Relaxed structures: Pt4SeS7

In a sheet of Pt4SeS7, one S atom in 21 (site 1 of 3) was replaced by Cl or Br. All runs used one cell of 36 atoms, in which the atoms and the in-plane lattice relaxed.

A sheet of Pt4SeS7, relaxed in PBE (GPAW):
36
Lattice="0 12.4459 0 -10.7784 -6.2229 0 0 0 15.6095" pbc="T T F"
Se -7.186 2.074 6.464
Se 0 2.074 6.464
Se -3.593 8.297 6.464
S -7.186 -4.143 6.628
S -8.977 -1.04 6.628
S -5.394 -1.04 6.628
S -3.593 2.08 6.628
S -8.987 5.183 6.628
S -5.384 5.183 6.628
S -1.802 5.183 6.628
S 0 8.303 6.628
S -1.791 11.406 6.628
Pt -8.965 -3.102 7.848
Pt -5.406 -3.102 7.848
Pt -7.186 -0.019 7.848
Pt -3.593 0 7.842
Pt -8.999 3.121 7.848
Pt -5.372 3.121 7.848
Pt -1.813 3.121 7.848
Pt -7.186 6.223 7.842
Pt -3.593 6.204 7.848
Pt 0 6.223 7.842
Pt -1.78 9.344 7.848
Pt 0 12.426 7.848
S -8.986 -5.183 9.057
S -7.186 -2.074 9.123
S -8.978 1.039 9.057
S -5.393 1.039 9.057
S -1.792 1.039 9.057
S -7.186 4.144 9.057
S -3.593 4.149 9.123
S 0 4.144 9.057
S -5.385 7.262 9.057
S -1.8 7.262 9.057
S -3.593 10.367 9.057
S 0 10.372 9.123

Cl substituting for S (site 1 of 3) in a sheet of Pt4SeS7, 1 in 21, spin-polarized, relaxed in PBE (GPAW):
36
Lattice="0 12.4575 0 -10.7885 -6.2287 0 0 0 15.6095" pbc="T T F"
Se -10.766 -4.14 6.451
Se -7.192 2.051 6.451
Se -3.618 8.318 6.451
S -1.805 -1.034 6.604
S -3.596 2.069 6.604
S -8.984 5.194 6.604
S -5.401 5.194 6.604
S -1.792 5.195 6.604
S 0 8.297 6.604
S -7.192 -4.13 6.674
S -8.971 -1.05 6.674
S -5.414 -1.05 6.674
Pt -3.594 0.001 7.841
Pt -9.002 3.122 7.818
Pt -5.383 3.122 7.818
Pt -1.811 3.12 7.818
Pt -7.192 6.227 7.841
Pt -3.595 6.215 7.818
Pt -0.002 6.23 7.841
Pt -1.785 9.349 7.818
Pt -0.001 12.443 7.818
Pt -9.015 -3.128 7.873
Pt -7.192 0.028 7.873
Pt -5.37 9.329 7.873
S -1.787 1.045 9.037
S -7.192 4.139 9.037
S -1.81 7.273 9.037
S -9 1.065 9.061
S -5.384 1.065 9.061
S -0.028 4.148 9.061
S -3.596 4.153 9.076
S -9.008 7.245 9.061
S -5.376 7.245 9.061
S -3.568 10.377 9.061
S 0 10.381 9.076
Cl -7.192 -2.076 9.402

Br substituting for S (site 1 of 3) in a sheet of Pt4SeS7, 1 in 21, spin-polarized, relaxed in PBE (GPAW):
36
Lattice="0 12.4691 0 -10.7986 -6.2346 0 0 0 15.6095" pbc="T T F"
Se -10.772 -4.141 6.441
Se -7.199 2.047 6.441
Se -3.626 8.328 6.441
S -1.809 -1.035 6.594
S -3.6 2.068 6.594
S -8.99 5.201 6.594
S -5.408 5.201 6.594
S -1.79 5.2 6.594
S 0.001 8.302 6.594
S -7.199 -4.125 6.691
S -8.972 -1.055 6.691
S -5.426 -1.055 6.691
Pt -3.597 0.001 7.837
Pt -9.011 3.127 7.805
Pt -5.387 3.127 7.805
Pt -1.814 3.123 7.805
Pt -7.199 6.232 7.837
Pt -3.597 6.22 7.805
Pt -0.002 6.236 7.837
Pt -1.786 9.357 7.805
Pt -0.002 12.454 7.805
Pt -9.028 -3.134 7.888
Pt -7.199 0.034 7.888
Pt -5.37 9.335 7.888
S -1.786 1.047 9.023
S -7.199 4.14 9.023
S -1.814 7.282 9.023
S -9.016 1.078 9.057
S -5.382 1.078 9.057
S -3.6 4.156 9.06
S -0.042 4.152 9.057
S -9.024 7.24 9.057
S -5.374 7.24 9.057
S -3.558 10.386 9.057
S 0 10.391 9.06
Br -7.199 -2.078 9.593
